Relaxed structures: Ca5MgSSe5

In Ca5MgSSe5, every Ca atom was replaced by Mn, Zn or Hg. Each began in the structure of Ca5MgSSe5, and the atoms and the lattice relaxed within its symmetry.

Ca5MgSSe5 (Cm), relaxed in HSE06 (our DFT code):
{"group": "Cm", "cell": {"a": 7.148, "b": 12.362, "c": 7.144, "beta": 109.68}, "sites": [["Ca", "2a", 0.2547, 0, 0.7476], ["Ca", "4b", 0.246, 0.3355, 0.7462], ["Ca", "4b", 0.2547, 0.1628, 0.2525], ["Mg", "2a", 0.2417, 0.5, 0.2549], ["S", "2a", 0.0087, 0.5, 0.4927], ["Se", "2a", 0.4917, 0.5, 0.0065], ["Se", "4b", 0.0089, 0.3381, 0.0073], ["Se", "4b", 0.4919, 0.3389, 0.4931]]}

Ca5MgSSe5 (Cm), relaxed in N12 (VASP):
{"group": "Cm", "cell": {"a": 7.063, "b": 12.219, "c": 7.059, "beta": 109.66}, "sites": [["Ca", "2a", 0.2552, 0, 0.7473], ["Ca", "4b", 0.2459, 0.3359, 0.7459], ["Ca", "4b", 0.2551, 0.1627, 0.2526], ["Mg", "2a", 0.2406, 0.5, 0.256], ["S", "2a", 0.0083, 0.5, 0.4931], ["Se", "2a", 0.4921, 0.5, 0.0062], ["Se", "4b", 0.0085, 0.3377, 0.0069], ["Se", "4b", 0.4924, 0.3386, 0.4934]]}

MgMn5SSe5 (Cm), spin-polarized, not the ground state, relaxed in PBEsol (our DFT code):
{"group": "Cm", "cell": {"a": 6.431, "b": 11.123, "c": 6.434, "beta": 109.44}, "sites": [["Mg", "2a", 0.2401, 0.5, 0.2536], ["Mn", "2a", 0.2597, 0, 0.7462], ["Mn", "4b", 0.2409, 0.3428, 0.7435], ["Mn", "4b", 0.2584, 0.1605, 0.2569], ["S", "2a", 0.4963, 0, 0.4998], ["Se", "2a", 0.0045, 0, 0.9999], ["Se", "4b", 0.0042, 0.1687, 0.5034], ["Se", "4b", 0.4963, 0.171, 0.9964]]}

MgMn5SSe5 (Cm), spin-polarized, not the ground state, relaxed in r2SCAN (our DFT code):
{"group": "Cm", "cell": {"a": 6.646, "b": 11.516, "c": 6.644, "beta": 109.43}, "sites": [["Mg", "2a", 0.2582, 0, 0.7454], ["Mn", "2a", 0.2425, 0.5, 0.2535], ["Mn", "4b", 0.2442, 0.3377, 0.7462], ["Mn", "4b", 0.2556, 0.1624, 0.2536], ["S", "2a", 0.4999, 0, 0.5004], ["Se", "2a", 0.4998, 0.5, 0.0001], ["Se", "4b", 0.0007, 0.3326, 0.0009], ["Se", "4b", 0.4994, 0.3328, 0.4996]]}

MgMn5SSe5 (Cm), spin-polarized, not the ground state, relaxed in N12 (VASP):
{"group": "Cm", "cell": {"a": 6.269, "b": 10.755, "c": 6.273, "beta": 110.26}, "sites": [["Mg", "2a", 0.2501, 0.5, 0.2263], ["Mn", "2a", 0.3062, 0, 0.7263], ["Mn", "4b", 0.2053, 0.3579, 0.7383], ["Mn", "4b", 0.264, 0.1562, 0.2821], ["S", "2a", 0.0038, 0.5, 0.4747], ["Se", "2a", 0.0174, 0, 0.9885], ["Se", "4b", 0.0062, 0.1666, 0.5181], ["Se", "4b", 0.4857, 0.1806, 0.0036]]}

MgZn5SSe5 (Cm), unstable to distortion according to a learned potential, relaxed in PBEsol (our DFT code):
{"group": "Cm", "cell": {"a": 7.046, "b": 11.301, "c": 6.468, "beta": 94.13}, "sites": [["Mg", "2a", 0.3806, 0.5, 0.3183], ["S", "2a", 0.0672, 0.5, 0.4522], ["Se", "2a", 0.3488, 0.5, 0.9133], ["Se", "4b", 0.0941, 0.1745, 0.4675], ["Se", "4b", 0.36, 0.1665, 0.9392], ["Zn", "2a", 0.1689, 0, 0.8051], ["Zn", "4b", 0.1623, 0.3268, 0.785], ["Zn", "4b", 0.4008, 0.1608, 0.3138]]}

MgZn5SSe5 (Cm), unstable to distortion according to a learned potential, relaxed in r2SCAN (our DFT code):
{"group": "Cm", "cell": {"a": 7.063, "b": 11.436, "c": 6.542, "beta": 94.09}, "sites": [["Mg", "2a", 0.3811, 0.5, 0.3177], ["S", "2a", 0.0661, 0.5, 0.444], ["Se", "2a", 0.3486, 0.5, 0.9146], ["Se", "4b", 0.0897, 0.1747, 0.4616], ["Se", "4b", 0.3619, 0.1671, 0.9392], ["Zn", "2a", 0.1723, 0, 0.8227], ["Zn", "4b", 0.165, 0.3257, 0.7857], ["Zn", "4b", 0.3994, 0.1612, 0.3141]]}

MgZn5SSe5 (Cm), unstable to distortion according to a learned potential, relaxed in N12 (VASP):
{"group": "Cm", "cell": {"a": 7.035, "b": 11.413, "c": 6.503, "beta": 94.26}, "sites": [["Mg", "2a", 0.3805, 0.5, 0.323], ["S", "2a", 0.0666, 0.5, 0.4412], ["Se", "2a", 0.3478, 0.5, 0.916], ["Se", "4b", 0.0901, 0.1747, 0.4601], ["Se", "4b", 0.3611, 0.1668, 0.9369], ["Zn", "2a", 0.1709, 0, 0.8229], ["Zn", "4b", 0.1658, 0.3262, 0.788], ["Zn", "4b", 0.4001, 0.1611, 0.3134]]}

MgHg5SSe5 (Cm), unstable to distortion according to a learned potential, relaxed in PBEsol (our DFT code):
{"group": "Cm", "cell": {"a": 7.528, "b": 12.102, "c": 6.806, "beta": 93.7}, "sites": [["Hg", "2a", 0.3909, 0, 0.7891], ["Hg", "4b", 0.1844, 0.1642, 0.3307], ["Hg", "4b", 0.3787, 0.3464, 0.8125], ["Mg", "2a", 0.1527, 0.5, 0.2314], ["S", "2a", 0.3811, 0, 0.4212], ["Se", "2a", 0.0925, 0, 0.9768], ["Se", "4b", 0.0729, 0.3332, 0.9725], ["Se", "4b", 0.3554, 0.3466, 0.4251]]}

MgHg5SSe5 (Cm), unstable to distortion according to a learned potential, relaxed in r2SCAN (our DFT code):
{"group": "Cm", "cell": {"a": 7.57, "b": 12.284, "c": 6.924, "beta": 93.36}, "sites": [["Hg", "2a", 0.395, 0, 0.7788], ["Hg", "4b", 0.1862, 0.1668, 0.353], ["Hg", "4b", 0.3794, 0.3485, 0.817], ["Mg", "2a", 0.1509, 0.5, 0.2228], ["S", "2a", 0.3806, 0, 0.4129], ["Se", "2a", 0.094, 0, 0.9627], ["Se", "4b", 0.0705, 0.3362, 0.966], ["Se", "4b", 0.3538, 0.3491, 0.4254]]}

MgHg5SSe5 (Cm), unstable to distortion according to a learned potential, relaxed in N12 (VASP):
{"group": "Cm", "cell": {"a": 7.55, "b": 12.269, "c": 6.912, "beta": 93.55}, "sites": [["Hg", "2a", 0.3969, 0, 0.7815], ["Hg", "4b", 0.1856, 0.1669, 0.3507], ["Hg", "4b", 0.381, 0.3486, 0.8167], ["Mg", "2a", 0.1454, 0.5, 0.2239], ["S", "2a", 0.379, 0, 0.4141], ["Se", "2a", 0.0953, 0, 0.9627], ["Se", "4b", 0.0727, 0.3365, 0.9667], ["Se", "4b", 0.3525, 0.3495, 0.4247]]}

MgMn5SSe5 (Cm), held on the lattice of Ca5MgSSe5, spin-polarized, relaxed in HSE06 (our DFT code):
{"group": "Cm", "cell": {"a": 7.148, "b": 12.362, "c": 7.144, "beta": 109.68}, "sites": [["Mg", "2a", 0.3145, 0.5, 0.2886], ["Mn", "2a", 0.1909, 0, 0.7799], ["Mn", "4b", 0.1979, 0.3299, 0.7873], ["Mn", "4b", 0.3424, 0.1599, 0.3018], ["S", "2a", 0.0513, 0.5, 0.4532], ["Se", "2a", 0.4116, 0.5, 0.9514], ["Se", "4b", 0.0543, 0.1661, 0.4634], ["Se", "4b", 0.4212, 0.164, 0.961]]}

MgMn5SSe5 (Cm), held on the lattice of Ca5MgSSe5, spin-polarized, relaxed in PBEsol (our DFT code):
{"group": "Cm", "cell": {"a": 7.07, "b": 12.229, "c": 7.067, "beta": 109.66}, "sites": [["Mg", "2a", 0.3128, 0.5, 0.2841], ["Mn", "2a", 0.1893, 0, 0.7809], ["Mn", "4b", 0.1924, 0.3277, 0.7853], ["Mn", "4b", 0.35, 0.1605, 0.3074], ["S", "2a", 0.048, 0.5, 0.4528], ["Se", "2a", 0.4037, 0.5, 0.9394], ["Se", "4b", 0.0618, 0.1679, 0.466], ["Se", "4b", 0.4189, 0.1636, 0.9627]]}

MgMn5SSe5 (Cm), held on the lattice of Ca5MgSSe5, spin-polarized, relaxed in r2SCAN (our DFT code):
{"group": "Cm", "cell": {"a": 7.143, "b": 12.354, "c": 7.139, "beta": 109.67}, "sites": [["Mg", "2a", 0.3176, 0.5, 0.2891], ["Mn", "2a", 0.1903, 0, 0.7819], ["Mn", "4b", 0.1955, 0.3292, 0.7878], ["Mn", "4b", 0.346, 0.1602, 0.304], ["S", "2a", 0.0501, 0.5, 0.4506], ["Se", "2a", 0.408, 0.5, 0.9473], ["Se", "4b", 0.0562, 0.1667, 0.4628], ["Se", "4b", 0.4193, 0.1642, 0.9609]]}

MgMn5SSe5 (Cm), held on the lattice of Ca5MgSSe5, spin-polarized, relaxed in N12 (VASP):
{"group": "Cm", "cell": {"a": 7.063, "b": 12.219, "c": 7.058, "beta": 109.66}, "sites": [["Mg", "2a", 0.3333, 0.5, 0.2896], ["Mn", "2a", 0.1751, 0, 0.7842], ["Mn", "4b", 0.1754, 0.3268, 0.7907], ["Mn", "4b", 0.3743, 0.1612, 0.3186], ["S", "2a", 0.0623, 0.5, 0.4396], ["Se", "2a", 0.3836, 0.5, 0.9315], ["Se", "4b", 0.0751, 0.1666, 0.4603], ["Se", "4b", 0.3981, 0.1641, 0.958]]}
